Relaxed structures: In4Ga2PAs5

One point defect at a time was put into In4Ga2PAs5: In vacancy (site 1 of 4); In vacancy (site 2 of 4); As interstitial. The perfect cell has 36 atoms. Its lattice was held, and the atoms relaxed.

In4Ga2PAs5 (started in P1), relaxed in r2SCAN+D3(BJ):
{"group": "Cm", "cell": {"a": 18.239, "b": 4.166, "c": 8.321, "beta": 103.19}, "sites": [["As", "2a", 0.0746, 0, 0.7873], ["As", "2a", 0.2483, 0.5, 0.1269], ["As", "2a", 0.2499, 0.5, 0.6222], ["As", "2a", 0.4257, 0, 0.9652], ["As", "2a", 0.4268, 0, 0.4611], ["Ga", "2a", 0.0015, 0, 0.007], ["Ga", "2a", 0.002, 0, 0.4948], ["In", "2a", 0.1586, 0.5, 0.33], ["In", "2a", 0.163, 0.5, 0.8307], ["In", "2a", 0.3361, 0, 0.1695], ["In", "2a", 0.3384, 0, 0.6679], ["P", "2a", 0.0749, 0, 0.2875]]}

A neutral In vacancy (site 1 of 4) in In4Ga2PAs5 (P1), 36-atom cell, relaxed in r2SCAN:
35
Lattice="-1.9213 4.1879 8.1326 9.1689 -2.094 0.0192 1.9207 8.3736 -8.1317" pbc="T T T"
As 9.328 6.283 -6.373
In 4.277 6.295 -5.602
As 5.806 8.37 -5.056
Ga 10.099 2.099 -3.995
Ga 10.097 6.324 -3.967
As 2.27 6.298 -3.804
As 2.243 10.463 -3.414
In 6.876 4.176 -2.679
In 6.825 8.377 -2.599
P 8.344 2.087 -2.313
P 8.31 6.269 -2.332
In 3.414 6.407 -1.402
In 3.364 1.968 -1.304
As 4.708 8.704 -1.067
As 4.842 4.175 -1.013
Ga 0.017 4.186 -0.057
Ga 0.024 8.409 -0.105
As 1.431 10.471 0.004
As 1.329 6.294 0.249
As 1.302 2.078 0.368
In 5.838 -0.002 1.28
In 5.838 8.382 1.28
In 5.871 4.178 1.402
As 7.415 6.298 1.728
As 7.418 2.068 1.759
In 2.326 6.281 2.702
In 2.287 2.079 2.875
As 3.87 8.38 3.044
As 3.864 4.186 3.109
Ga 8.17 2.042 4.196
As 0.312 6.265 4.421
In 4.894 4.196 5.551
P 6.389 2.113 5.813
As 2.775 3.873 7.078
Ga 7.251 2.059 8.074

A neutral In vacancy (site 1 of 4) in In4Ga2PAs5 (P1), 36-atom cell, relaxed in PBEsol:
35
Lattice="-1.9161 4.1806 8.1108 9.1344 -2.0903 0.0167 1.9152 8.3573 -8.109" pbc="T T T"
As 9.301 6.271 -6.358
In 4.244 6.286 -5.586
As 5.785 8.352 -5.043
Ga 10.051 2.095 -3.983
Ga 10.069 6.336 -3.948
As 2.254 6.291 -3.782
As 2.287 10.441 -3.336
In 6.858 4.173 -2.669
In 6.779 8.367 -2.576
P 8.296 2.073 -2.307
P 8.275 6.272 -2.321
In 3.419 6.411 -1.392
In 3.368 1.948 -1.303
As 4.627 8.769 -1.082
As 4.821 4.167 -1.01
Ga 0.017 4.175 -0.061
Ga 0.045 8.415 -0.102
Ga 0.019 12.485 -0.075
As 1.501 10.455 -0.03
As 1.326 6.284 0.245
As 1.303 2.07 0.359
In 5.804 -0.013 1.246
In 5.802 8.378 1.249
In 5.863 4.17 1.397
As 7.386 6.303 1.713
As 7.389 2.048 1.753
In 2.32 6.268 2.696
In 2.267 2.072 2.862
As 3.854 8.372 3.035
As 3.852 4.173 3.101
Ga -0.982 4.102 4.17
As 0.305 6.249 4.407
In 4.855 4.175 5.552
P 6.362 2.104 5.798
As 2.702 3.788 7.04

A neutral In vacancy (site 1 of 4) in In4Ga2PAs5 (P1), 36-atom cell, relaxed in r2SCAN+D3(BJ):
35
Lattice="-1.913 4.1661 8.0982 9.1197 -2.0833 0.0169 1.9128 8.3328 -8.0986" pbc="T T T"
As 9.289 6.253 -6.348
In 4.253 6.265 -5.589
As 5.778 8.328 -5.038
Ga 10.044 2.09 -3.981
Ga 10.047 6.299 -3.949
As 2.26 6.268 -3.792
As 2.242 10.411 -3.369
In 6.839 4.155 -2.671
In 6.782 8.338 -2.586
P 8.297 2.074 -2.305
P 8.263 6.241 -2.325
In 3.402 6.381 -1.4
In 3.348 1.952 -1.297
As 4.664 8.688 -1.069
As 4.815 4.154 -1.008
Ga 0.018 4.165 -0.057
Ga 0.03 8.37 -0.109
As 1.446 10.42 -0.02
As 1.323 6.263 0.243
As 1.296 2.067 0.371
In 5.805 -0.006 1.264
In 5.805 8.344 1.264
In 5.845 4.156 1.396
As 7.38 6.272 1.714
As 7.382 2.052 1.752
In 2.311 6.249 2.688
In 2.269 2.068 2.871
As 3.849 8.34 3.026
As 3.844 4.165 3.095
Ga 8.127 2.026 4.179
As 0.307 6.233 4.403
In 4.856 4.174 5.532
P 6.351 2.104 5.787
As 2.737 3.825 7.043
Ga 7.216 2.046 8.036

A neutral In vacancy (site 2 of 4) in In4Ga2PAs5 (P1), 36-atom cell, relaxed in r2SCAN:
35
Lattice="-1.9213 4.1879 8.1326 9.1689 -2.094 0.0192 1.9207 8.3736 -8.1317" pbc="T T T"
As 9.305 6.274 -6.429
In 4.268 6.29 -5.428
As 5.832 8.392 -5.17
As 5.768 4.171 -4.998
Ga 10.055 6.27 -4.008
Ga 10.003 2.108 -3.934
As 2.23 6.284 -3.748
In 6.956 8.441 -2.727
In 6.896 4.126 -2.58
P 8.26 1.994 -2.315
P 8.328 6.272 -2.313
In 3.355 2.02 -1.391
In 3.336 6.282 -1.359
In 3.38 10.542 -1.414
As 4.87 8.389 -1.076
As 4.822 4.168 -0.893
Ga 9.143 2.102 -0.111
Ga 9.162 6.276 -0.029
As 1.307 2.091 0.291
As 1.314 6.273 0.32
As 1.327 10.474 0.27
In 5.891 0.005 1.147
In 5.82 8.372 1.38
In 5.79 4.179 1.602
As 7.395 2.089 1.739
As 7.373 6.288 1.778
In 2.365 2.161 2.725
In 2.348 6.2 2.776
As 3.863 4.179 3.535
Ga 8.099 2.083 4.181
As 0.288 2.07 4.364
As 0.262 6.301 4.38
P 6.35 2.215 5.79
As 3.143 4.198 6.685
Ga 7.216 2.086 8.016

A neutral In vacancy (site 2 of 4) in In4Ga2PAs5 (P1), 36-atom cell, relaxed in PBEsol:
35
Lattice="-1.9161 4.1806 8.1108 9.1344 -2.0903 0.0167 1.9152 8.3573 -8.109" pbc="T T T"
As 9.268 6.266 -6.413
In 4.247 6.28 -5.416
As 5.805 8.381 -5.151
As 5.738 4.157 -4.983
Ga 10.017 6.263 -3.993
Ga 9.941 2.1 -3.911
As 2.212 6.264 -3.737
In 6.943 8.43 -2.715
In 6.883 4.112 -2.573
P 8.168 1.931 -2.322
P 8.293 6.26 -2.305
In 3.365 1.986 -1.393
In 3.323 6.267 -1.356
In 3.397 10.558 -1.412
As 4.848 8.377 -1.079
As 4.803 4.153 -0.895
Ga 9.1 2.091 -0.137
Ga 9.137 6.265 -0.032
As 1.314 2.087 0.289
As 1.309 6.249 0.326
As 1.33 10.467 0.256
In 5.851 0.007 1.138
In 5.792 8.357 1.377
In 5.759 4.168 1.594
As 7.366 2.081 1.731
As 7.345 6.274 1.773
In 2.369 2.188 2.725
In 2.355 6.155 2.775
As 3.891 4.168 3.606
Ga 8.044 2.082 4.182
As 0.285 2.079 4.355
As 0.257 6.286 4.366
P 6.267 2.263 5.766
As 3.217 4.195 6.604
Ga 7.177 2.09 7.978

A neutral In vacancy (site 2 of 4) in In4Ga2PAs5 (P1), 36-atom cell, relaxed in r2SCAN+D3(BJ):
35
Lattice="-1.913 4.1661 8.0982 9.1197 -2.0833 0.0169 1.9128 8.3328 -8.0986" pbc="T T T"
As 9.263 6.232 -6.421
In 4.248 6.265 -5.411
As 5.827 8.351 -5.19
As 5.736 4.153 -4.959
Ga 9.99 6.229 -3.996
Ga 9.931 2.11 -3.908
As 2.22 6.252 -3.734
In 6.935 8.405 -2.736
In 6.853 4.1 -2.54
P 8.192 1.962 -2.299
P 8.28 6.237 -2.301
In 3.341 2.009 -1.405
In 3.317 6.251 -1.352
In 3.368 10.485 -1.439
As 4.853 8.347 -1.093
As 4.787 4.146 -0.843
Ga 9.105 2.094 -0.12
Ga 9.118 6.247 -0.029
As 1.316 2.078 0.292
As 1.315 6.242 0.332
As 1.336 10.426 0.256
In 5.891 0.004 1.096
In 5.77 8.331 1.367
In 5.769 4.158 1.645
As 7.367 2.078 1.729
As 7.332 6.269 1.777
In 2.35 2.144 2.727
In 2.321 6.177 2.788
As 3.815 4.161 3.628
Ga 8.043 2.065 4.171
As 0.269 2.049 4.333
As 0.233 6.277 4.36
P 6.295 2.231 5.757
As 3.159 4.177 6.535
Ga 7.183 2.073 7.965

A neutral As interstitial in In4Ga2PAs5 (P1), 36-atom cell, relaxed in r2SCAN:
37
Lattice="-1.9213 4.1879 8.1326 9.1689 -2.094 0.0192 1.9207 8.3736 -8.1317" pbc="T T T"
As 9.287 6.271 -6.347
In 4.213 6.23 -5.458
As 5.654 8.308 -4.892
Ga 10.119 6.3 -4.03
As 2.255 6.298 -3.774
P 8.406 2.252 -2.788
In 6.864 4.303 -2.807
In 6.97 8.443 -2.634
P 8.38 6.325 -2.399
In 3.509 6.343 -1.474
In 3.331 2.175 -1.42
In 3.382 10.52 -1.399
As 4.838 0.082 -0.978
As 4.937 4.196 -1.029
As 4.933 8.456 -1.017
Ga 9.329 2.635 -0.709
Ga 0.052 8.434 -0.2
Ga 0.025 12.482 0.057
As 1.483 6.466 0.194
As 1.348 10.446 0.252
As 1.406 1.945 0.395
As 8.292 0.919 0.475
In 5.85 4.217 1.423
In 5.884 8.346 1.399
In 5.625 -0.126 1.512
As 7.464 6.266 1.545
As 7.016 2.021 2.233
In 2.319 6.181 2.713
In 2.401 2.127 2.805
As 3.812 8.332 2.992
As 3.93 4.2 3.206
Ga -0.896 8.427 3.825
Ga -0.997 4.197 4.345
As 0.324 2.113 4.395
As 0.294 6.313 4.351
In 5.081 4.293 5.663
P 6.453 2.145 5.978

A neutral As interstitial in In4Ga2PAs5 (P1), 36-atom cell, relaxed in PBEsol:
37
Lattice="-1.9161 4.1806 8.1108 9.1344 -2.0903 0.0167 1.9152 8.3573 -8.109" pbc="T T T"
As 9.248 6.282 -6.34
In 4.187 6.202 -5.438
As 5.6 8.29 -4.852
Ga 10.081 6.285 -4.029
As 2.236 6.28 -3.757
P 8.381 2.237 -2.787
In 6.853 4.285 -2.795
In 6.955 8.426 -2.622
P 8.35 6.31 -2.403
In 3.507 6.339 -1.472
In 3.299 2.199 -1.426
In 3.379 10.513 -1.395
As 4.807 0.11 -0.969
As 4.923 4.194 -1.03
As 4.92 8.452 -1.013
Ga 0.186 4.693 -0.723
Ga 0.062 8.41 -0.212
Ga 0.027 12.465 0.055
As 1.495 6.449 0.202
As 1.349 10.428 0.248
As 8.216 0.882 0.444
As 1.384 1.971 0.399
In 5.841 4.2 1.411
In 5.869 8.338 1.398
In 5.561 -0.127 1.524
As 7.436 6.255 1.519
As 6.986 1.999 2.226
In 2.329 6.16 2.71
In 2.392 2.14 2.804
As 3.803 8.314 2.988
As 3.94 4.187 3.208
Ga -0.895 8.405 3.797
Ga -0.988 4.185 4.342
As 0.292 6.298 4.323
As 0.322 2.106 4.386
In 5.06 4.291 5.664
P 6.423 2.146 5.959

A neutral As interstitial in In4Ga2PAs5 (P1), 36-atom cell, relaxed in r2SCAN+D3(BJ):
37
Lattice="-1.913 4.1661 8.0982 9.1197 -2.0833 0.0169 1.9128 8.3328 -8.0986" pbc="T T T"
As 9.255 6.238 -6.318
In 4.187 6.192 -5.441
As 5.564 8.3 -4.879
Ga 0.956 8.347 -4.033
As 2.241 6.248 -3.757
In 6.892 4.244 -2.772
P 8.409 2.192 -2.707
In 6.925 8.411 -2.646
P 8.345 6.304 -2.396
In 3.372 2.123 -1.452
In 3.505 6.281 -1.473
In 3.354 10.442 -1.425
As 4.832 0.031 -0.982
As 4.942 4.152 -1.041
As 4.909 8.397 -1.022
Ga 0.255 4.552 -0.63
Ga 0.07 8.398 -0.203
Ga 0.039 0.017 0.055
As 1.49 6.419 0.183
As 1.34 10.438 0.239
As 1.391 2.098 0.278
As 8.077 0.968 0.591
In 5.801 4.217 1.409
In 5.874 8.293 1.377
In 5.546 -0.185 1.516
As 7.446 6.221 1.54
As 6.823 2.02 2.332
In 2.363 2.17 2.699
In 2.325 6.2 2.676
As 3.834 8.314 2.998
As 3.891 4.212 3.183
Ga -0.899 8.359 3.825
As 0.328 2.105 4.336
Ga -0.992 4.179 4.341
As 0.314 6.269 4.308
In 5.046 4.259 5.607
P 6.415 2.14 5.962
